Relaxed structures from a DFT study of interstitial Mn in ZrO2 (P42/nmc)

They can include metastable forms and reference structures, such as a clean host or a free molecule. Learned potentials proposed many of the starting structures, and made any amorphous part.

A periodic cell (MnO40Zr20, charge +3, atomic moments summing to 1.9 μB), relaxed in r2SCAN:
61
Lattice="3.6008 7.2017 -5.2272 3.6008 7.2017 5.2272 7.2017 -3.6008 -5.2272" pbc="T T T"
O 9.908 2.736 -8.1
O 8.116 4.489 -7.662
Zr 6.308 4.471 -6.577
Zr 9.961 4.489 -6.557
O 6.336 6.2 -5.561
O 6.251 2.696 -5.487
O 9.958 2.696 -5.487
O 9.828 6.355 -5.488
O 13.656 9.955 -5.493
O 8.038 0.973 -5.121
O 4.481 4.423 -5.068
O 8.171 4.417 -5.122
O 11.714 8.177 -5.074
O 4.904 8.091 -4.634
O 7.706 8.104 -4.631
Zr 8.019 -0.728 -4.033
Zr 8.104 2.695 -3.991
Zr 4.423 6.117 -3.991
Zr 8.19 6.119 -4.036
Zr 8.178 10.081 -3.995
Zr 4.542 2.685 -3.863
Zr 11.724 6.42 -3.877
Zr 11.701 9.897 -3.899
Mn 6.304 8.095 -3.302
O 6.31 6.261 -3.017
O 6.296 9.929 -3.012
O 6.34 -0.949 -2.863
O 2.706 2.665 -2.877
O 6.354 2.678 -2.854
O 9.855 2.716 -2.853
O 9.868 6.343 -2.864
O 9.895 9.855 -2.873
O 8.159 0.862 -2.495
O 8.052 4.532 -2.496
O 4.516 4.497 -2.449
O 11.691 8.107 -2.433
O 8.09 11.7 -2.45
O 4.547 0.911 -2.187
O 4.694 8.061 -2.174
O 7.912 8.127 -2.171
Zr 6.423 0.881 -1.407
Zr 2.697 4.523 -1.351
Zr 9.786 4.514 -1.407
Zr 2.705 0.897 -1.277
Zr 6.275 4.447 -1.306
Zr 9.846 8.104 -1.329
Zr 6.334 11.751 -1.304
Zr 6.303 8.101 -0.829
O 6.155 2.641 -0.265
O 2.682 2.796 -0.33
O 9.982 6.238 -0.259
O 6.353 6.203 -0.179
O 6.258 9.995 -0.174
O 8.093 4.417 0.152
O 4.528 4.574 0.159
O 4.454 8.146 0.418
O 8.151 8.051 0.419
Zr 8.085 6.173 1.349
Zr 4.465 6.309 1.363
O 6.299 6.332 2.348
O 4.462 8.092 3.041

A periodic cell (MnO40Zr20, charge +3, atomic moments summing to 3.8 μB), relaxed in r2SCAN:
61
Lattice="3.6008 7.2017 -5.2272 3.6008 7.2017 5.2272 7.2017 -3.6008 -5.2272" pbc="T T T"
O 9.907 2.734 -8.099
O 8.107 4.482 -7.659
Zr 6.298 4.474 -6.569
Zr 9.955 4.472 -6.568
O 6.326 6.219 -5.56
O 6.244 2.693 -5.475
O 9.963 2.699 -5.473
O 9.874 6.314 -5.483
O 13.617 9.929 -5.493
O 8.056 0.974 -5.114
O 4.483 4.431 -5.076
O 8.149 4.415 -5.116
O 11.693 8.167 -5.062
O 4.778 8.098 -4.714
O 7.853 8.097 -4.73
Zr 7.996 -0.73 -4.039
Zr 8.103 2.695 -3.98
Zr 4.413 6.127 -4.005
Zr 8.213 6.122 -4.047
Zr 8.191 10.069 -4.013
Zr 4.551 2.705 -3.855
Zr 11.719 6.424 -3.868
Zr 11.702 9.898 -3.905
Mn 6.312 8.097 -3.36
O 6.32 6.277 -3.036
O 6.288 9.915 -3.033
O 6.332 -0.964 -2.858
O 2.711 2.671 -2.87
O 9.873 6.36 -2.858
O 9.896 9.855 -2.873
O 6.357 2.69 -2.843
O 9.85 2.703 -2.841
O 8.134 0.851 -2.477
O 4.525 4.509 -2.452
O 8.074 4.543 -2.481
O 8.081 11.688 -2.453
O 11.698 8.114 -2.429
O 4.55 0.909 -2.223
O 4.683 8.044 -2.134
O 7.912 8.144 -2.141
Zr 6.394 0.873 -1.374
Zr 9.811 4.521 -1.377
Zr 2.707 0.898 -1.303
Zr 2.707 4.52 -1.342
Zr 6.295 4.454 -1.322
Zr 9.849 8.12 -1.34
Zr 6.314 11.746 -1.317
Zr 6.297 8.1 -0.756
O 6.198 2.672 -0.267
O 2.691 2.777 -0.33
O 9.94 6.277 -0.254
O 6.358 6.194 -0.166
O 6.251 10.004 -0.163
O 8.114 4.428 0.163
O 4.525 4.566 0.15
O 4.505 8.13 0.442
O 8.101 8.066 0.432
Zr 8.089 6.172 1.356
Zr 4.455 6.287 1.374
O 6.294 6.325 2.357
O 4.458 8.091 3.016

A periodic cell (MnO40Zr20, charge +1), relaxed in r2SCAN:
61
Lattice="3.6008 7.2017 -5.2272 3.6008 7.2017 5.2272 7.2017 -3.6008 -5.2272" pbc="T T T"
O 9.913 2.741 -8.122
O 8.114 4.501 -7.641
Zr 6.321 4.462 -6.562
Zr 9.96 4.512 -6.577
O 6.311 6.223 -5.563
O 6.267 2.681 -5.517
O 9.938 2.721 -5.516
O 9.854 6.336 -5.504
O 13.597 9.922 -5.516
O 8.074 0.953 -5.072
O 4.5 4.443 -5.055
O 8.128 4.448 -5.069
O 11.694 8.148 -5.031
O 4.769 8.098 -4.784
O 7.834 8.105 -4.787
Zr 8.092 -0.795 -3.995
Zr 8.104 2.7 -3.979
Zr 4.483 6.191 -3.993
Zr 8.116 6.198 -3.994
Zr 8.128 10.009 -3.99
Zr 4.508 2.697 -3.899
Zr 11.7 6.38 -3.898
Zr 11.708 9.9 -3.919
Mn 6.304 8.102 -3.382
O 6.295 6.145 -2.962
O 6.312 10.058 -2.965
O 6.337 -0.946 -2.881
O 2.685 2.624 -2.899
O 6.324 2.723 -2.9
O 9.885 2.676 -2.899
O 9.871 6.351 -2.881
O 9.9 9.857 -2.897
O 8.106 0.919 -2.428
O 4.468 4.453 -2.428
O 8.107 4.483 -2.425
O 11.699 8.101 -2.414
O 8.143 11.748 -2.427
O 4.548 0.918 -2.258
O 4.654 8.098 -2.269
O 7.954 8.109 -2.271
Zr 6.379 0.898 -1.365
Zr 6.269 4.475 -1.357
Zr 9.833 4.5 -1.358
Zr 6.345 11.727 -1.359
Zr 2.703 0.899 -1.315
Zr 2.688 4.539 -1.335
Zr 9.853 8.091 -1.349
Zr 6.305 8.102 -0.969
O 6.208 2.678 -0.292
O 2.689 2.777 -0.336
O 9.953 6.265 -0.278
O 6.327 6.223 -0.212
O 6.275 9.979 -0.213
O 8.11 4.452 0.198
O 4.5 4.555 0.172
O 4.471 8.133 0.347
O 8.131 8.066 0.348
Zr 8.113 6.22 1.329
Zr 4.5 6.298 1.331
O 6.324 6.376 2.328
O 4.457 8.087 2.968

A periodic cell (MnO40Zr20, charge +1, atomic moments summing to 2 μB), relaxed in r2SCAN:
61
Lattice="3.6008 7.2017 -5.2272 3.6008 7.2017 5.2272 7.2017 -3.6008 -5.2272" pbc="T T T"
O 9.893 2.737 -8.098
O 8.103 4.509 -7.622
Zr 9.941 4.503 -6.573
Zr 6.325 4.484 -6.53
O 6.272 2.682 -5.505
O 9.93 2.715 -5.501
O 6.314 6.254 -5.518
O 9.87 6.321 -5.487
O 13.582 9.926 -5.488
O 8.079 0.941 -5.032
O 4.489 4.45 -5.028
O 8.12 4.453 -5.037
O 11.713 8.131 -5.004
O 7.941 8.102 -4.904
Zr 4.454 6.184 -3.951
Zr 8.145 6.196 -3.958
Zr 8.153 10.016 -3.957
Zr 8.06 -0.795 -3.943
Zr 4.507 2.679 -3.905
Zr 8.101 2.699 -3.943
Zr 11.708 6.354 -3.905
Zr 11.703 9.903 -3.925
Mn 6.33 8.104 -3.661
O 6.306 -0.942 -2.864
O 2.685 2.624 -2.884
O 9.89 2.651 -2.884
O 6.311 2.751 -2.887
O 6.293 6.114 -2.898
O 9.894 6.347 -2.862
O 9.914 9.854 -2.869
O 6.305 10.093 -2.897
O 8.065 0.926 -2.39
O 4.446 4.456 -2.403
O 8.136 4.479 -2.399
O 4.615 8.101 -2.353
O 7.965 8.104 -2.383
O 11.705 8.089 -2.387
O 8.16 11.746 -2.402
O 4.55 0.924 -2.342
Zr 2.704 0.9 -1.354
Zr 6.272 4.502 -1.353
Zr 6.332 11.706 -1.352
Zr 6.331 0.907 -1.324
Zr 2.683 4.517 -1.301
Zr 9.864 4.493 -1.332
Zr 9.864 8.094 -1.348
Zr 6.294 8.102 -1.081
O 2.707 2.747 -0.288
O 6.242 2.687 -0.264
O 9.952 6.271 -0.259
O 6.319 6.265 -0.219
O 6.287 9.939 -0.218
O 8.098 4.472 0.217
O 4.516 4.554 0.197
O 4.488 8.126 0.287
O 8.123 8.072 0.265
O 1.119 0.899 0.356
Zr 8.098 6.249 1.316
Zr 4.497 6.316 1.328
O 6.321 6.374 2.342
O 4.456 8.078 2.906

A periodic cell (MnO40Zr20, charge +1, atomic moments summing to 3.9 μB), relaxed in r2SCAN:
61
Lattice="3.6008 7.2017 -5.2272 3.6008 7.2017 5.2272 7.2017 -3.6008 -5.2272" pbc="T T T"
O 9.875 2.73 -8.057
O 8.09 4.518 -7.58
Zr 9.933 4.478 -6.558
Zr 6.322 4.524 -6.489
O 6.28 2.688 -5.468
O 9.932 2.705 -5.469
O 6.313 6.375 -5.525
O 13.503 9.856 -5.471
O 9.927 6.253 -5.434
O 8.13 0.926 -4.99
O 4.532 4.478 -5.022
O 8.082 4.464 -4.993
O 11.649 8.112 -4.961
O 8.204 8.093 -4.861
Zr 8.006 -0.805 -3.894
Zr 4.541 2.713 -3.915
Zr 8.102 2.695 -3.91
Zr 4.403 6.197 -3.923
Zr 8.202 6.194 -3.896
Zr 11.688 6.339 -3.903
Mn 6.307 8.098 -3.9
Zr 11.704 9.898 -3.907
Zr 8.202 10 -3.925
O 6.297 6.186 -2.953
O 6.309 10.006 -2.95
O 2.698 2.641 -2.906
O 9.889 2.627 -2.862
O 6.318 2.765 -2.862
O 6.283 -0.944 -2.8
O 9.924 6.335 -2.799
O 9.931 9.862 -2.829
O 4.453 4.474 -2.388
O 11.717 8.077 -2.352
O 8.154 11.723 -2.388
O 4.56 0.925 -2.343
O 8.053 0.897 -2.348
O 8.156 4.496 -2.35
O 4.589 8.096 -2.294
O 8.017 8.097 -2.292
Zr 2.703 0.897 -1.511
Zr 6.293 4.498 -1.372
Zr 6.314 11.701 -1.371
Zr 2.683 4.469 -1.262
Zr 9.872 8.117 -1.331
Zr 6.301 0.885 -1.218
Zr 9.907 4.51 -1.219
Zr 6.302 8.101 -1.072
O 2.703 2.619 -0.297
O 6.308 2.74 -0.243
O 6.33 6.244 -0.245
O 9.884 6.342 -0.206
O 6.282 9.954 -0.242
O 4.477 4.518 0.204
O 8.158 4.483 0.266
O 4.545 8.098 0.314
O 8.063 8.1 0.314
O 0.808 0.9 0.361
Zr 4.464 6.282 1.311
Zr 8.119 6.256 1.323
O 6.306 6.351 2.321
O 4.446 8.07 2.884

A periodic cell (MnO40Zr20, charge -1, atomic moments summing to 2.1 μB), relaxed in r2SCAN:
61
Lattice="3.6008 7.2017 -5.2272 3.6008 7.2017 5.2272 7.2017 -3.6008 -5.2272" pbc="T T T"
O 9.884 2.721 -8.102
O 8.103 4.511 -7.612
Zr 9.941 4.507 -6.582
Zr 6.319 4.471 -6.539
O 6.276 2.678 -5.511
O 9.913 2.729 -5.509
O 6.282 6.27 -5.546
O 9.901 6.291 -5.49
O 13.51 9.887 -5.512
O 4.506 4.45 -5.052
O 8.121 0.949 -5.03
O 8.068 4.458 -5.027
O 11.668 8.113 -4.983
O 8.061 8.092 -4.942
Zr 8.074 -0.827 -3.955
Zr 4.471 6.233 -3.979
Zr 8.142 9.975 -3.978
Zr 4.501 2.707 -3.918
Zr 8.111 2.702 -3.943
Zr 8.144 6.226 -3.947
Zr 11.704 6.332 -3.911
Zr 11.708 9.898 -3.931
Mn 6.316 8.105 -3.56
O 6.293 -0.922 -2.852
O 2.687 2.637 -2.897
O 6.308 2.743 -2.906
O 9.906 2.654 -2.904
O 6.297 6.131 -2.878
O 9.923 6.319 -2.852
O 9.928 9.874 -2.877
O 6.312 10.074 -2.878
O 8.067 0.942 -2.368
O 4.461 4.445 -2.407
O 8.148 4.46 -2.365
O 11.714 8.09 -2.389
O 8.156 11.756 -2.408
O 4.535 0.93 -2.327
O 4.549 8.099 -2.33
O 8.064 8.094 -2.32
Zr 6.292 4.504 -1.367
Zr 9.881 8.098 -1.353
Zr 6.329 11.699 -1.366
Zr 2.709 0.901 -1.336
Zr 6.314 0.896 -1.299
Zr 2.695 4.537 -1.313
Zr 9.913 4.506 -1.292
Zr 6.305 8.098 -1.081
O 2.696 2.733 -0.321
O 6.286 2.712 -0.288
O 9.898 6.314 -0.261
O 6.323 6.238 -0.214
O 6.271 9.959 -0.219
O 8.132 4.485 0.246
O 4.478 4.551 0.174
O 0.907 0.907 0.279
O 4.491 8.106 0.302
O 8.105 8.094 0.308
Zr 4.516 6.291 1.314
Zr 8.115 6.268 1.316
O 6.328 6.361 2.333
O 4.481 8.07 2.895

A periodic cell (MnO40Zr20, charge +5, atomic moments summing to 3.8 μB), relaxed in r2SCAN:
61
Lattice="3.6008 7.2017 -5.2272 3.6008 7.2017 5.2272 7.2017 -3.6008 -5.2272" pbc="T T T"
O 10.045 2.826 -8.037
O 8.121 4.465 -7.659
Zr 6.304 4.399 -6.571
Zr 9.953 4.54 -6.525
O 6.314 6.12 -5.471
O 6.265 2.667 -5.426
O 9.954 2.722 -5.424
O 9.841 6.367 -5.423
O 13.666 9.952 -5.438
O 8.053 0.937 -5.151
O 4.467 4.371 -5.093
O 8.193 4.403 -5.128
O 11.718 8.201 -5.082
O 4.928 8.099 -4.709
O 7.68 8.111 -4.704
Zr 7.869 -0.765 -4.007
Zr 8.101 2.654 -3.987
Zr 4.514 6.059 -4.043
Zr 8.15 6.094 -4.042
Zr 8.332 10.05 -3.95
Zr 4.582 2.632 -3.869
Zr 11.67 6.441 -3.917
Zr 11.828 9.911 -3.875
Mn 6.303 8.26 -3.435
O 2.699 2.556 -2.951
O 6.312 6.47 -2.911
O 6.263 -0.978 -2.804
O 6.364 2.636 -2.816
O 9.812 2.672 -2.796
O 9.799 6.459 -2.825
O 10 9.826 -2.808
O 8.134 0.789 -2.487
O 4.565 4.495 -2.502
O 8.017 4.559 -2.516
O 11.788 8.115 -2.468
O 8.092 11.652 -2.447
O 4.542 0.845 -2.263
O 4.826 8.465 -2.237
O 7.762 8.509 -2.23
Zr 2.678 0.733 -1.382
Zr 6.409 0.881 -1.4
Zr 9.76 4.503 -1.409
Zr 2.773 4.659 -1.361
Zr 6.273 4.414 -1.265
Zr 9.944 8.104 -1.332
Zr 6.315 11.759 -1.284
O 2.674 2.718 -0.79
Zr 6.291 8.065 -0.762
O 6.169 2.63 -0.241
O 9.95 6.225 -0.24
O 6.21 9.978 -0.176
O 6.303 6.169 -0.121
O 8.089 4.402 0.144
O 4.478 4.524 0.136
O 8.13 8.017 0.335
O 4.449 8.118 0.359
Zr 8.044 6.159 1.358
Zr 4.41 6.273 1.373
O 2.695 2.889 1.658
O 6.266 6.282 2.394
O 4.402 8.046 2.974

A periodic cell (MnO40Zr20, atomic moments summing to 3 μB), relaxed in r2SCAN:
61
Lattice="3.6008 7.2017 -5.2272 3.6008 7.2017 5.2272 7.2017 -3.6008 -5.2272" pbc="T T T"
O 9.874 2.723 -8.085
O 8.091 4.515 -7.587
Zr 9.918 4.488 -6.571
Zr 6.316 4.51 -6.508
O 6.289 2.687 -5.491
O 9.92 2.713 -5.491
O 6.302 6.325 -5.499
O 9.912 6.269 -5.466
O 13.501 9.864 -5.495
O 8.127 0.93 -4.993
O 4.513 4.466 -5.02
O 8.081 4.469 -4.993
O 11.659 8.105 -4.969
O 8.169 8.098 -4.946
Zr 8.019 -0.823 -3.914
Zr 4.518 2.692 -3.929
Zr 8.103 2.699 -3.922
Zr 4.426 6.214 -3.939
Zr 8.188 6.222 -3.914
Zr 11.713 6.317 -3.923
Mn 6.304 8.103 -3.912
Zr 11.705 9.901 -3.932
Zr 8.18 9.988 -3.938
O 9.9 2.648 -2.883
O 2.701 2.672 -2.89
O 6.307 2.751 -2.883
O 6.301 6.226 -2.904
O 9.935 9.877 -2.857
O 6.306 9.976 -2.903
O 6.27 -0.915 -2.832
O 9.937 6.314 -2.832
O 4.533 0.928 -2.374
O 8.063 0.904 -2.356
O 4.469 4.495 -2.386
O 8.145 4.496 -2.357
O 4.532 8.105 -2.358
O 8.076 8.098 -2.357
O 11.718 8.087 -2.36
O 8.139 11.708 -2.386
Zr 2.704 0.901 -1.406
Zr 6.297 4.52 -1.364
Zr 6.311 11.684 -1.363
Zr 6.282 0.893 -1.262
Zr 2.691 4.491 -1.281
Zr 9.926 4.508 -1.263
Zr 9.891 8.114 -1.343
Zr 6.304 8.102 -1.212
O 2.708 2.676 -0.271
O 6.309 2.738 -0.267
O 6.329 6.273 -0.249
O 9.899 6.332 -0.239
O 6.28 9.93 -0.248
O 4.492 4.534 0.207
O 0.838 0.901 0.28
O 8.148 4.496 0.258
O 4.521 8.101 0.262
O 8.084 8.101 0.263
Zr 4.488 6.308 1.298
Zr 8.096 6.283 1.305
O 6.305 6.327 2.338
O 4.474 8.075 2.853

A periodic cell (MnO40Zr20, charge +2, atomic moments summing to 1 μB), relaxed in r2SCAN:
61
Lattice="3.6008 7.2017 -5.2272 3.6008 7.2017 5.2272 7.2017 -3.6008 -5.2272" pbc="T T T"
O 9.904 2.733 -8.095
O 8.115 4.499 -7.633
Zr 9.951 4.499 -6.551
Zr 6.317 4.476 -6.548
O 6.266 2.687 -5.49
O 9.944 2.706 -5.491
O 6.324 6.222 -5.54
O 9.851 6.341 -5.478
O 13.619 9.932 -5.488
O 8.058 0.95 -5.064
O 8.15 4.44 -5.065
O 4.49 4.438 -5.031
O 11.713 8.153 -5.03
O 4.806 8.092 -4.752
O 7.803 8.103 -4.752
Zr 8.049 -0.774 -3.982
Zr 8.104 2.696 -3.965
Zr 4.446 6.16 -3.963
Zr 8.158 6.165 -3.985
Zr 8.16 10.036 -3.964
Zr 4.523 2.685 -3.873
Zr 11.71 6.388 -3.883
Zr 11.702 9.897 -3.899
Mn 6.304 8.097 -3.429
O 6.304 6.205 -2.969
O 6.303 9.989 -2.967
O 6.329 -0.943 -2.856
O 2.693 2.643 -2.877
O 6.335 2.703 -2.865
O 9.874 2.691 -2.865
O 9.876 6.338 -2.856
O 9.902 9.86 -2.867
O 8.12 0.892 -2.431
O 4.487 4.472 -2.411
O 8.089 4.502 -2.432
O 11.695 8.097 -2.404
O 8.122 11.724 -2.412
O 4.662 8.081 -2.264
O 7.945 8.114 -2.262
O 4.547 0.916 -2.248
Zr 6.386 0.894 -1.363
Zr 9.824 4.499 -1.364
Zr 2.703 0.896 -1.308
Zr 2.69 4.517 -1.32
Zr 6.271 4.465 -1.32
Zr 9.857 8.095 -1.325
Zr 6.338 11.734 -1.32
Zr 6.303 8.1 -0.941
O 6.193 2.664 -0.261
O 2.689 2.771 -0.31
O 9.958 6.253 -0.25
O 6.332 6.23 -0.196
O 6.276 9.968 -0.193
O 8.095 4.44 0.196
O 4.518 4.556 0.196
O 4.476 8.135 0.356
O 8.129 8.062 0.356
Zr 8.097 6.206 1.341
Zr 4.483 6.308 1.353
O 6.313 6.352 2.349
O 4.46 8.084 2.979

A periodic cell (MnO40Zr20, charge +2, atomic moments summing to 2.9 μB), relaxed in r2SCAN:
61
Lattice="3.6008 7.2017 -5.2272 3.6008 7.2017 5.2272 7.2017 -3.6008 -5.2272" pbc="T T T"
O 9.898 2.727 -8.1
O 8.118 4.499 -7.641
Zr 9.954 4.5 -6.56
Zr 6.33 4.469 -6.548
O 6.268 2.682 -5.496
O 9.939 2.709 -5.494
O 6.321 6.211 -5.523
O 9.826 6.346 -5.479
O 13.634 9.936 -5.488
O 8.057 0.958 -5.07
O 8.148 4.43 -5.072
O 4.479 4.412 -5.05
O 11.716 8.151 -5.041
O 4.842 8.091 -4.727
O 7.789 8.105 -4.738
Zr 8.036 -0.742 -3.972
Zr 8.102 2.694 -3.957
Zr 4.431 6.108 -3.969
Zr 8.172 6.132 -3.98
Zr 8.175 10.088 -3.974
Zr 4.515 2.664 -3.869
Zr 11.716 6.389 -3.885
Zr 11.703 9.898 -3.915
Mn 6.314 8.098 -3.458
O 6.321 -0.93 -2.857
O 2.683 2.634 -2.864
O 6.328 2.723 -2.868
O 9.878 2.67 -2.867
O 6.293 6.118 -2.918
O 9.884 6.326 -2.857
O 9.907 9.864 -2.873
O 6.311 10.078 -2.915
O 8.096 0.906 -2.44
O 4.457 4.463 -2.424
O 8.11 4.489 -2.445
O 11.689 8.096 -2.411
O 8.149 11.734 -2.424
O 4.646 8.096 -2.259
O 7.952 8.101 -2.265
O 4.544 0.931 -2.247
Zr 6.375 0.906 -1.356
Zr 9.828 4.488 -1.36
Zr 2.706 0.898 -1.29
Zr 2.675 4.524 -1.321
Zr 6.268 4.502 -1.347
Zr 9.852 8.092 -1.332
Zr 6.339 11.698 -1.344
Zr 6.3 8.1 -0.953
O 6.181 2.664 -0.261
O 2.697 2.784 -0.294
O 9.988 6.244 -0.251
O 6.338 6.239 -0.179
O 6.27 9.958 -0.177
O 8.091 4.444 0.183
O 4.528 4.585 0.177
O 4.46 8.141 0.357
O 8.146 8.053 0.35
Zr 8.092 6.205 1.34
Zr 4.49 6.328 1.36
O 6.322 6.36 2.363
O 4.464 8.067 2.989

A periodic cell (MnO40Zr20, charge +2, atomic moments summing to 4.8 μB), relaxed in r2SCAN:
61
Lattice="3.6008 7.2017 -5.2272 3.6008 7.2017 5.2272 7.2017 -3.6008 -5.2272" pbc="T T T"
O 9.875 2.718 -8.059
O 8.098 4.509 -7.588
Zr 9.936 4.479 -6.551
Zr 6.324 4.523 -6.499
O 6.286 2.687 -5.463
O 9.923 2.705 -5.462
O 6.286 6.348 -5.541
O 13.55 9.86 -5.468
O 9.897 6.271 -5.423
O 8.12 0.928 -4.998
O 4.513 4.444 -5.031
O 8.088 4.463 -4.998
O 11.652 8.128 -4.978
O 8.126 8.09 -4.839
Zr 7.942 -0.767 -3.889
Zr 4.553 2.681 -3.903
Zr 8.102 2.695 -3.925
Zr 4.369 6.133 -3.94
Zr 8.266 6.157 -3.891
Zr 11.722 6.354 -3.908
Mn 6.306 8.097 -3.876
Zr 11.704 9.898 -3.899
Zr 8.237 10.064 -3.942
O 6.3 6.239 -2.98
O 6.308 9.954 -2.98
O 2.707 2.663 -2.901
O 6.256 -0.919 -2.791
O 9.876 2.636 -2.847
O 6.331 2.755 -2.848
O 9.951 6.311 -2.791
O 9.932 9.875 -2.832
O 8.058 0.865 -2.359
O 4.473 4.501 -2.399
O 8.151 4.526 -2.361
O 11.711 8.087 -2.36
O 8.134 11.697 -2.399
O 4.55 0.933 -2.336
O 4.572 8.115 -2.276
O 8.035 8.08 -2.275
Zr 2.703 0.898 -1.483
Zr 6.295 4.506 -1.368
Zr 6.312 11.692 -1.367
Zr 2.682 4.472 -1.272
Zr 9.873 8.117 -1.324
Zr 6.299 0.888 -1.233
Zr 9.908 4.508 -1.233
Zr 6.304 8.099 -1.072
O 2.729 2.647 -0.314
O 6.262 2.737 -0.241
O 6.343 6.249 -0.244
O 9.913 6.323 -0.195
O 6.266 9.948 -0.243
O 8.155 4.468 0.249
O 4.494 4.552 0.197
O 4.536 8.107 0.318
O 8.069 8.089 0.318
O 0.886 0.904 0.387
Zr 8.086 6.241 1.321
Zr 4.452 6.313 1.325
O 6.297 6.329 2.327
O 4.456 8.062 2.892

A periodic cell (MnO40Zr20, charge +4, atomic moments summing to 2.9 μB), relaxed in r2SCAN:
61
Lattice="3.6008 7.2017 -5.2272 3.6008 7.2017 5.2272 7.2017 -3.6008 -5.2272" pbc="T T T"
O 9.93 2.772 -8.098
O 8.104 4.475 -7.679
Zr 6.295 4.466 -6.583
Zr 9.96 4.481 -6.561
O 6.34 6.192 -5.572
O 6.239 2.696 -5.478
O 9.971 2.697 -5.48
O 9.84 6.35 -5.479
O 13.676 9.96 -5.493
O 8.028 0.989 -5.158
O 8.181 4.401 -5.159
O 4.484 4.413 -5.091
O 11.71 8.195 -5.094
O 4.94 8.091 -4.61
O 7.668 8.104 -4.609
Zr 8.017 -0.695 -4.064
Zr 8.191 6.087 -4.067
Zr 8.105 2.696 -3.998
Zr 4.427 6.09 -4.01
Zr 8.177 10.108 -4.013
Zr 11.706 6.448 -3.866
Zr 11.701 9.897 -3.891
Zr 4.559 2.7 -3.845
Mn 6.305 8.095 -3.313
O 6.319 6.265 -3.05
O 6.288 9.925 -3.046
O 6.372 -1.001 -2.856
O 2.707 2.645 -2.88
O 9.835 6.396 -2.855
O 9.873 9.821 -2.87
O 6.365 2.675 -2.842
O 9.844 2.719 -2.842
O 8.159 0.856 -2.526
O 4.526 4.497 -2.472
O 8.051 4.538 -2.526
O 11.704 8.121 -2.45
O 8.081 11.699 -2.473
O 4.561 0.892 -2.18
O 4.812 8.046 -2.126
O 7.795 8.144 -2.124
Zr 6.432 0.875 -1.41
Zr 2.711 4.528 -1.356
Zr 9.778 4.518 -1.41
Zr 2.703 0.896 -1.308
Zr 6.284 4.436 -1.306
Zr 9.847 8.113 -1.333
Zr 6.325 11.763 -1.305
Zr 6.303 8.099 -0.644
O 6.136 2.636 -0.265
O 2.675 2.802 -0.341
O 9.969 6.244 -0.251
O 6.369 6.176 -0.152
O 6.24 10.022 -0.149
O 8.098 4.398 0.133
O 4.525 4.582 0.136
O 4.46 8.146 0.436
O 8.147 8.051 0.435
Zr 8.101 6.146 1.358
Zr 4.448 6.294 1.38
O 6.298 6.352 2.345
O 4.447 8.109 3.049

A periodic cell (MnO40Zr20, charge +6, atomic moments summing to 2.9 μB), relaxed in r2SCAN:
61
Lattice="3.6008 7.2017 -5.2272 3.6008 7.2017 5.2272 7.2017 -3.6008 -5.2272" pbc="T T T"
O 10.069 2.838 -7.961
O 8.107 4.446 -7.658
Zr 6.281 4.356 -6.572
Zr 9.91 4.576 -6.488
O 6.291 2.656 -5.373
O 6.314 6.068 -5.417
O 9.841 6.391 -5.366
O 13.656 9.946 -5.372
O 9.94 2.742 -5.337
O 8.092 0.914 -5.171
O 4.474 4.365 -5.101
O 8.206 4.411 -5.114
O 11.718 8.191 -5.091
O 4.911 8.091 -4.762
O 7.69 8.104 -4.757
Zr 7.839 -0.782 -3.971
Zr 8.124 2.642 -3.953
Zr 4.532 6.052 -4.021
Zr 8.128 6.097 -4.009
Zr 4.632 2.614 -3.895
Zr 11.601 6.441 -3.939
Zr 11.821 9.918 -3.857
Zr 8.345 10.049 -3.941
Mn 6.3 8.305 -3.497
O 2.698 2.592 -2.863
O 6.311 6.524 -2.871
O 6.375 2.615 -2.783
O 9.78 6.474 -2.773
O 10.006 9.805 -2.757
O 6.232 -0.983 -2.741
O 9.813 2.659 -2.727
O 8.148 0.76 -2.476
O 4.582 4.495 -2.516
O 8.023 4.551 -2.504
O 11.815 8.116 -2.488
O 8.059 11.617 -2.453
O 4.519 0.828 -2.305
O 4.868 8.594 -2.279
O 7.692 8.638 -2.274
Zr 2.676 0.581 -1.371
Zr 6.395 0.895 -1.397
O 2.709 2.675 -1.374
Zr 9.767 4.498 -1.386
Zr 2.795 4.759 -1.343
Zr 10.002 8.092 -1.302
Zr 6.275 4.422 -1.242
Zr 6.306 11.768 -1.214
Zr 6.284 8.079 -0.79
O 6.205 2.639 -0.199
O 9.938 6.216 -0.191
O 6.291 6.189 -0.098
O 6.236 9.953 -0.021
O 4.464 4.518 0.105
O 8.091 4.411 0.151
O 8.143 8.015 0.289
O 4.43 8.123 0.324
O 2.689 2.883 1.317
Zr 8.044 6.17 1.353
Zr 4.391 6.278 1.389
O 6.253 6.223 2.429
O 4.409 8.032 2.944
